Relaxed structures: Zr3Nb2MoN6

In Zr3Nb2MoN6, one Nb atom in 8 (site 2 of 2) was replaced by Ti or Ta. All runs used one cell of 48 atoms, in which the atoms and the lattice relaxed.

Zr3Nb2MoN6 (P3m1), relaxed in PBEsol:
{"group": "P3m1", "cell": {"a": 3.037, "c": 16.463}, "sites": [["Mo", "1b", "1/3", "2/3", 0.7487], ["N", "1a", 0, 0, 0.1678], ["N", "1a", 0, 0, 0.3402], ["N", "1a", 0, 0, 0.5028], ["N", "1a", 0, 0, 0.6663], ["N", "1a", 0, 0, 0.8234], ["N", "1a", 0, 0, 0.9978], ["Nb", "1b", "1/3", "2/3", 0.4192], ["Nb", "1c", "2/3", "1/3", 0.5845], ["Zr", "1b", "1/3", "2/3", 0.0827], ["Zr", "1c", "2/3", "1/3", 0.2515], ["Zr", "1c", "2/3", "1/3", 0.915]]}

Ti substituting for Nb (site 2 of 2) in Zr3Nb2MoN6 (P3m1), 1 in 8, relaxed in r2SCAN:
{"group": "P3m1", "cell": {"a": 6.107, "c": 16.584}, "sites": [["Mo", "1a", 0, 0, 0.7488], ["Mo", "3d", 0.5001, 0.0001, 0.7486], ["N", "1b", "1/3", "2/3", 0.1684], ["N", "1b", "1/3", "2/3", 0.3394], ["N", "1b", "1/3", "2/3", 0.5017], ["N", "1b", "1/3", "2/3", 0.6658], ["N", "1b", "1/3", "2/3", 0.8234], ["N", "1b", "1/3", "2/3", 0.999], ["N", "3d", 0.3316, 0.1658, 0.3401], ["N", "3d", 0.3324, 0.1662, 0.5016], ["N", "3d", 0.3329, 0.1664, 0.1684], ["N", "3d", 0.3329, 0.1664, 0.6657], ["N", "3d", 0.3333, 0.1666, 0.9991], ["N", "3d", 0.3334, 0.1667, 0.8234], ["Nb", "1c", "2/3", "1/3", 0.5831], ["Nb", "3d", 0.1662, 0.3324, 0.5828], ["Nb", "3d", 0.5004, 0.0008, 0.4184], ["Ti", "1a", 0, 0, 0.4174], ["Zr", "1a", 0, 0, 0.0835], ["Zr", "1c", "2/3", "1/3", 0.2525], ["Zr", "1c", "2/3", "1/3", 0.9159], ["Zr", "3d", 0.1665, 0.3329, 0.2526], ["Zr", "3d", 0.1667, 0.3335, 0.9159], ["Zr", "3d", 0.5, 0, 0.0837]]}

Ti substituting for Nb (site 2 of 2) in Zr3Nb2MoN6 (P3m1), 1 in 8, relaxed in PBEsol:
{"group": "P3m1", "cell": {"a": 6.074, "c": 16.396}, "sites": [["Mo", "1a", 0, 0, 0.7483], ["Mo", "3d", 0.5, 0, 0.7481], ["N", "1b", "1/3", "2/3", 0.1686], ["N", "1b", "1/3", "2/3", 0.3402], ["N", "1b", "1/3", "2/3", 0.5023], ["N", "1b", "1/3", "2/3", 0.6657], ["N", "1b", "1/3", "2/3", 0.8233], ["N", "1b", "1/3", "2/3", 0.9981], ["N", "3d", 0.3314, 0.1657, 0.3408], ["N", "3d", 0.332, 0.166, 0.5021], ["N", "3d", 0.3329, 0.1665, 0.6656], ["N", "3d", 0.333, 0.1665, 0.1686], ["N", "3d", 0.3333, 0.1667, 0.9982], ["N", "3d", 0.3335, 0.1667, 0.8233], ["Nb", "1c", "2/3", "1/3", 0.5834], ["Nb", "3d", 0.1663, 0.3325, 0.5831], ["Nb", "3d", 0.5004, 0.0008, 0.419], ["Ti", "1a", 0, 0, 0.4181], ["Zr", "1a", 0, 0, 0.0831], ["Zr", "1c", "2/3", "1/3", 0.2531], ["Zr", "1c", "2/3", "1/3", 0.9151], ["Zr", "3d", 0.1664, 0.3328, 0.2531], ["Zr", "3d", 0.1667, 0.3334, 0.9151], ["Zr", "3d", 0.5, 0, 0.0832]]}

Ta substituting for Nb (site 2 of 2) in Zr3Nb2MoN6 (P3m1), 1 in 8, relaxed in r2SCAN:
{"group": "P3m1", "cell": {"a": 6.104, "c": 16.655}, "sites": [["Mo", "1a", 0, 0, 0.7493], ["Mo", "3d", 0.5001, 0.0002, 0.7492], ["N", "1b", "1/3", "2/3", 0.1674], ["N", "1b", "1/3", "2/3", 0.3394], ["N", "1b", "1/3", "2/3", 0.5026], ["N", "1b", "1/3", "2/3", 0.6666], ["N", "1b", "1/3", "2/3", 0.8234], ["N", "1b", "1/3", "2/3", 0.9987], ["N", "3d", 0.3294, 0.1647, 0.5019], ["N", "3d", 0.3299, 0.1649, 0.3399], ["N", "3d", 0.3332, 0.1666, 0.9987], ["N", "3d", 0.3333, 0.1666, 0.8235], ["N", "3d", 0.3336, 0.1668, 0.1676], ["N", "3d", 0.334, 0.167, 0.6665], ["Nb", "1c", "2/3", "1/3", 0.5838], ["Nb", "3d", 0.0017, 0.5009, 0.4187], ["Nb", "3d", 0.1667, 0.3333, 0.5845], ["Ta", "1a", 0, 0, 0.4184], ["Zr", "1a", 0, 0, 0.0832], ["Zr", "1c", "2/3", "1/3", 0.2514], ["Zr", "1c", "2/3", "1/3", 0.9158], ["Zr", "3d", 0.1667, 0.3335, 0.9158], ["Zr", "3d", 0.1669, 0.3337, 0.2506], ["Zr", "3d", 0.5001, 0.0001, 0.0832]]}

Ta substituting for Nb (site 2 of 2) in Zr3Nb2MoN6 (P3m1), 1 in 8, relaxed in PBEsol:
{"group": "P3m1", "cell": {"a": 6.072, "c": 16.465}, "sites": [["Mo", "1a", 0, 0, 0.7487], ["Mo", "3d", 0.5, 0.0001, 0.7487], ["N", "1b", "1/3", "2/3", 0.1677], ["N", "1b", "1/3", "2/3", 0.3401], ["N", "1b", "1/3", "2/3", 0.503], ["N", "1b", "1/3", "2/3", 0.6664], ["N", "1b", "1/3", "2/3", 0.8233], ["N", "1b", "1/3", "2/3", 0.9978], ["N", "3d", 0.3302, 0.1651, 0.5025], ["N", "3d", 0.3306, 0.1653, 0.3405], ["N", "3d", 0.3332, 0.1666, 0.9978], ["N", "3d", 0.3333, 0.1667, 0.8234], ["N", "3d", 0.3336, 0.1668, 0.1678], ["N", "3d", 0.3341, 0.1671, 0.6663], ["Nb", "1c", "2/3", "1/3", 0.584], ["Nb", "3d", 0.0014, 0.5007, 0.4193], ["Nb", "3d", 0.1667, 0.3334, 0.5848], ["Ta", "1a", 0, 0, 0.419], ["Zr", "1a", 0, 0, 0.0827], ["Zr", "1c", "2/3", "1/3", 0.252], ["Zr", "1c", "2/3", "1/3", 0.915], ["Zr", "3d", 0.1667, 0.3334, 0.9149], ["Zr", "3d", 0.1668, 0.3336, 0.2513], ["Zr", "3d", 0.5, 0.0001, 0.0827]]}
